Relaxed structures: InAl3N4

In InAl3N4, every In atom was replaced by B, Sc or Y. Each began in the structure of InAl3N4, and the atoms and the lattice relaxed within its symmetry.

YAl3N4 (Pm), held on the lattice of InAl3N4, relaxed in PBE (VASP):
{"group": "Pm", "cell": {"a": 5.233, "b": 3.221, "c": 5.631, "beta": 90.31}, "sites": [["Al", "1a", 0.4981, 0, 0.8235], ["Al", "1b", 0.0065, 0.5, 0.6663], ["Al", "1b", 0.4927, 0.5, 0.3446], ["N", "1a", 0.1368, 0, 0.797], ["N", "1a", 0.5672, 0, 0.1647], ["N", "1b", 0.1418, 0.5, 0.3697], ["N", "1b", 0.6342, 0.5, 0.67], ["Y", "1a", 0.0027, 0, 0.1642]]}
